Relaxed structures: GeZr2S3Se3

Biaxial strain was applied to GeZr2S3Se3 in the (10-10) plane. Positive strain is tensile. The atoms and the rest of the lattice relaxed, so that the only stress is the imposed one.

GeZr2S3Se3 (P3m1), relaxed in vdW-DF2 (VASP):
{"group": "P3m1", "cell": {"a": 3.8, "c": 18.658}, "sites": [["Ge", "1b", "1/3", "2/3", 0.3379], ["S", "1c", "2/3", "1/3", 0.081], ["S", "1c", "2/3", "1/3", 0.4132], ["S", "1c", "2/3", "1/3", 0.7442], ["Se", "1a", 0, 0, 0.255], ["Se", "1a", 0, 0, 0.5789], ["Se", "1a", 0, 0, 0.9159], ["Zr", "1b", "1/3", "2/3", 0.0054], ["Zr", "1b", "1/3", "2/3", 0.6685]]}

GeZr2S3Se3 (P3m1), relaxed in LDA (CP2K):
{"group": "P3m1", "cell": {"a": 3.584, "c": 17.292}, "sites": [["Ge", "1b", "1/3", "2/3", 0.3383], ["S", "1c", "2/3", "1/3", 0.0887], ["S", "1c", "2/3", "1/3", 0.4161], ["S", "1c", "2/3", "1/3", 0.7495], ["Se", "1a", 0, 0, 0.2532], ["Se", "1a", 0, 0, 0.5709], ["Se", "1a", 0, 0, 0.9103], ["Zr", "1b", "1/3", "2/3", 0.0062], ["Zr", "1b", "1/3", "2/3", 0.6669]]}

GeZr2S3Se3 (P3m1), -1.5% biaxial strain in the (10-10) plane, relaxed in r2SCAN+rVV10 (our DFT code):
{"group": "Cm", "cell": {"a": 6.371, "b": 3.604, "c": 17.702, "beta": 90.03}, "sites": [["Ge", "2a", 0.3307, 0, 0.3372], ["S", "2a", 0.1628, 0.5, 0.087], ["S", "2a", 0.1683, 0.5, 0.7483], ["S", "2a", 0.1685, 0.5, 0.4126], ["Se", "2a", 0.0047, 0, 0.5741], ["Se", "2a", 0.4972, 0.5, 0.2545], ["Se", "2a", 0.4993, 0.5, 0.9128], ["Zr", "2a", 0.3314, 0, 0.006], ["Zr", "2a", 0.3371, 0, 0.6674]]}

GeZr2S3Se3 (P3m1), -1.5% biaxial strain in the (10-10) plane, relaxed in rVV10 (our DFT code):
{"group": "Cm", "cell": {"a": 6.465, "b": 3.651, "c": 17.626, "beta": 90.06}, "sites": [["Ge", "2a", 0.3308, 0, 0.6623], ["S", "2a", 0.1629, 0.5, 0.9123], ["S", "2a", 0.1669, 0.5, 0.2509], ["S", "2a", 0.1686, 0.5, 0.5842], ["Se", "2a", 0.0003, 0, 0.0889], ["Se", "2a", 0.0043, 0, 0.4275], ["Se", "2a", 0.4984, 0.5, 0.748], ["Zr", "2a", 0.332, 0, 0.9937], ["Zr", "2a", 0.3358, 0, 0.3322]]}

GeZr2S3Se3 (P3m1), -1.5% biaxial strain in the (10-10) plane, relaxed in LDA (CP2K):
{"group": "Cm", "cell": {"a": 6.249, "b": 3.53, "c": 17.033, "beta": 90.01}, "sites": [["Ge", "2a", 0.3323, 0, 0.3382], ["S", "2a", 0.1632, 0.5, 0.0906], ["S", "2a", 0.166, 0.5, 0.7508], ["S", "2a", 0.1684, 0.5, 0.4171], ["Se", "2a", 0.0004, 0, 0.9091], ["Se", "2a", 0.0033, 0, 0.5691], ["Se", "2a", 0.4994, 0.5, 0.2519], ["Zr", "2a", 0.3322, 0, 0.0065], ["Zr", "2a", 0.3349, 0, 0.6666]]}

GeZr2S3Se3 (P3m1), -0.75% biaxial strain in the (10-10) plane, relaxed in r2SCAN+rVV10 (our DFT code):
{"group": "Cm", "cell": {"a": 6.354, "b": 3.631, "c": 17.836, "beta": 90.02}, "sites": [["Ge", "2a", 0.3323, 0, 0.3372], ["S", "2a", 0.1651, 0.5, 0.0862], ["S", "2a", 0.167, 0.5, 0.7476], ["S", "2a", 0.1678, 0.5, 0.412], ["Se", "2a", 0.0018, 0, 0.575], ["Se", "2a", 0.4988, 0.5, 0.2552], ["Se", "2a", 0.4999, 0.5, 0.9135], ["Zr", "2a", 0.3327, 0, 0.0059], ["Zr", "2a", 0.3347, 0, 0.6674]]}

GeZr2S3Se3 (P3m1), -0.75% biaxial strain in the (10-10) plane, relaxed in rVV10 (our DFT code):
{"group": "Cm", "cell": {"a": 6.444, "b": 3.679, "c": 17.76, "beta": 90.05}, "sites": [["Ge", "2a", 0.3323, 0, 0.6622], ["S", "2a", 0.1651, 0.5, 0.9132], ["S", "2a", 0.1661, 0.5, 0.2516], ["S", "2a", 0.1676, 0.5, 0.5847], ["Se", "2a", 0.0007, 0, 0.0882], ["Se", "2a", 0.0018, 0, 0.4268], ["Se", "2a", 0.4995, 0.5, 0.7474], ["Zr", "2a", 0.333, 0, 0.9938], ["Zr", "2a", 0.3338, 0, 0.3322]]}

GeZr2S3Se3 (P3m1), -0.75% biaxial strain in the (10-10) plane, relaxed in LDA (CP2K):
{"group": "Cm", "cell": {"a": 6.228, "b": 3.557, "c": 17.162, "beta": 90.01}, "sites": [["Ge", "2a", 0.3327, 0, 0.6617], ["S", "2a", 0.1648, 0.5, 0.9103], ["S", "2a", 0.1665, 0.5, 0.2498], ["S", "2a", 0.1673, 0.5, 0.5834], ["Se", "2a", 0.0001, 0, 0.0904], ["Se", "2a", 0.0018, 0, 0.43], ["Se", "2a", 0.4997, 0.5, 0.7475], ["Zr", "2a", 0.3328, 0, 0.9937], ["Zr", "2a", 0.3343, 0, 0.3332]]}

GeZr2S3Se3 (P3m1), +0.75% biaxial strain in the (10-10) plane, relaxed in r2SCAN+rVV10 (our DFT code):
{"group": "Cm", "cell": {"a": 6.32, "b": 3.686, "c": 18.106, "beta": 90.01}, "sites": [["Ge", "2a", 0.334, 0, 0.3372], ["S", "2a", 0.1651, 0.5, 0.4108], ["S", "2a", 0.166, 0.5, 0.7463], ["S", "2a", 0.1692, 0.5, 0.0843], ["Se", "2a", 0.0008, 0, 0.9149], ["Se", "2a", 0.001, 0, 0.2565], ["Se", "2a", 0.4976, 0.5, 0.5768], ["Zr", "2a", 0.3315, 0, 0.6676], ["Zr", "2a", 0.3348, 0, 0.0057]]}

GeZr2S3Se3 (P3m1), +0.75% biaxial strain in the (10-10) plane, relaxed in rVV10 (our DFT code):
{"group": "Cm", "cell": {"a": 6.396, "b": 3.735, "c": 18.028, "beta": 90.08}, "sites": [["Ge", "2a", 0.1659, 0.5, 0.6621], ["S", "2a", 0.3302, 0, 0.9149], ["S", "2a", 0.3338, 0, 0.2529], ["S", "2a", 0.3345, 0, 0.5856], ["Se", "2a", 0.0032, 0, 0.4251], ["Se", "2a", 0.4995, 0.5, 0.087], ["Se", "2a", 0.4996, 0.5, 0.7461], ["Zr", "2a", 0.165, 0.5, 0.9941], ["Zr", "2a", 0.1683, 0.5, 0.3321]]}

GeZr2S3Se3 (P3m1), +0.75% biaxial strain in the (10-10) plane, relaxed in LDA (CP2K):
{"group": "Cm", "cell": {"a": 6.189, "b": 3.611, "c": 17.422, "beta": 90.01}, "sites": [["Ge", "2a", 0.1657, 0.5, 0.3384], ["S", "2a", 0.3312, 0, 0.0877], ["S", "2a", 0.3336, 0, 0.4156], ["S", "2a", 0.3341, 0, 0.7488], ["Se", "2a", 0.0025, 0, 0.5718], ["Se", "2a", 0.4991, 0.5, 0.2539], ["Se", "2a", 0.4996, 0.5, 0.9109], ["Zr", "2a", 0.1658, 0.5, 0.006], ["Zr", "2a", 0.1684, 0.5, 0.667]]}

GeZr2S3Se3 (P3m1), +1.5% biaxial strain in the (10-10) plane, relaxed in r2SCAN+rVV10 (our DFT code):
{"group": "Cm", "cell": {"a": 6.303, "b": 3.713, "c": 18.241, "beta": 90.03}, "sites": [["Ge", "2a", 0.1653, 0.5, 0.6628], ["S", "2a", 0.3281, 0, 0.9166], ["S", "2a", 0.3349, 0, 0.2544], ["S", "2a", 0.3361, 0, 0.5897], ["Se", "2a", 0.0051, 0, 0.4223], ["Se", "2a", 0.498, 0.5, 0.7429], ["Se", "2a", 0.4983, 0.5, 0.0845], ["Zr", "2a", 0.1637, 0.5, 0.9945], ["Zr", "2a", 0.1705, 0.5, 0.3322]]}

GeZr2S3Se3 (P3m1), +1.5% biaxial strain in the (10-10) plane, relaxed in rVV10 (our DFT code):
{"group": "Cm", "cell": {"a": 6.375, "b": 3.762, "c": 18.162, "beta": 90.13}, "sites": [["Ge", "2a", 0.1653, 0.5, 0.6621], ["S", "2a", 0.3271, 0, 0.9159], ["S", "2a", 0.3346, 0, 0.2535], ["S", "2a", 0.3358, 0, 0.5861], ["Se", "2a", 0.006, 0, 0.4243], ["Se", "2a", 0.4983, 0.5, 0.0865], ["Se", "2a", 0.4991, 0.5, 0.7455], ["Zr", "2a", 0.1634, 0.5, 0.9942], ["Zr", "2a", 0.1704, 0.5, 0.332]]}

GeZr2S3Se3 (P3m1), +1.5% biaxial strain in the (10-10) plane, relaxed in vdW-DF2 (VASP):
{"group": "Cm", "cell": {"a": 6.539, "b": 3.857, "c": 18.934, "beta": 90.24}, "sites": [["Ge", "2a", 0.3358, 0, 0.3379], ["S", "2a", 0.1629, 0.5, 0.4122], ["S", "2a", 0.1667, 0.5, 0.743], ["S", "2a", 0.1717, 0.5, 0.0792], ["Se", "2a", 0.0004, 0, 0.9169], ["Se", "2a", 0.0017, 0, 0.2562], ["Se", "2a", 0.495, 0.5, 0.5806], ["Zr", "2a", 0.3307, 0, 0.6688], ["Zr", "2a", 0.3351, 0, 0.005]]}

GeZr2S3Se3 (P3m1), +1.5% biaxial strain in the (10-10) plane, relaxed in LDA (CP2K):
{"group": "Cm", "cell": {"a": 6.169, "b": 3.638, "c": 17.551, "beta": 90.01}, "sites": [["Ge", "2a", 0.1654, 0.5, 0.6615], ["S", "2a", 0.3285, 0, 0.9131], ["S", "2a", 0.3343, 0, 0.2521], ["S", "2a", 0.3347, 0, 0.5849], ["Se", "2a", 0.0049, 0, 0.4275], ["Se", "2a", 0.499, 0.5, 0.7454], ["Se", "2a", 0.4991, 0.5, 0.0883], ["Zr", "2a", 0.1643, 0.5, 0.994], ["Zr", "2a", 0.1697, 0.5, 0.3331]]}

GeZr2S3Se3 (P3m1), +1.5% biaxial strain in the (10-10) plane, other dimensions held, relaxed in r2SCAN+rVV10 (our DFT code):
{"group": "Cm", "cell": {"a": 6.337, "b": 3.713, "c": 18.241, "beta": 90.0}, "sites": [["Ge", "2a", 0.1651, 0.5, 0.3373], ["S", "2a", 0.3305, 0, 0.0832], ["S", "2a", 0.3343, 0, 0.7453], ["S", "2a", 0.3351, 0, 0.4102], ["Se", "2a", 0.0033, 0, 0.5778], ["Se", "2a", 0.4979, 0.5, 0.2573], ["Se", "2a", 0.4995, 0.5, 0.9157], ["Zr", "2a", 0.1653, 0.5, 0.0055], ["Zr", "2a", 0.1692, 0.5, 0.6677]]}

GeZr2S3Se3 (P3m1), +1.5% biaxial strain in the (10-10) plane, other dimensions held, relaxed in rVV10 (our DFT code):
{"group": "Cm", "cell": {"a": 6.42, "b": 3.762, "c": 18.162, "beta": 90.0}, "sites": [["Ge", "2a", 0.335, 0, 0.6619], ["S", "2a", 0.1654, 0.5, 0.5861], ["S", "2a", 0.166, 0.5, 0.254], ["S", "2a", 0.1693, 0.5, 0.9162], ["Se", "2a", 0.0003, 0, 0.0861], ["Se", "2a", 0.0014, 0, 0.7452], ["Se", "2a", 0.4969, 0.5, 0.4241], ["Zr", "2a", 0.3314, 0, 0.3321], ["Zr", "2a", 0.3343, 0, 0.9942]]}

GeZr2S3Se3 (P3m1), +1.5% biaxial strain in the (10-10) plane, other dimensions held, relaxed in LDA (CP2K):
{"group": "Cm", "cell": {"a": 6.208, "b": 3.638, "c": 17.552, "beta": 90.0}, "sites": [["Ge", "2a", 0.1655, 0.5, 0.3386], ["S", "2a", 0.33, 0, 0.0865], ["S", "2a", 0.3342, 0, 0.7475], ["S", "2a", 0.3343, 0, 0.4151], ["Se", "2a", 0.0036, 0, 0.5727], ["Se", "2a", 0.4989, 0.5, 0.2549], ["Se", "2a", 0.4994, 0.5, 0.9119], ["Zr", "2a", 0.165, 0.5, 0.0059], ["Zr", "2a", 0.1691, 0.5, 0.6668]]}
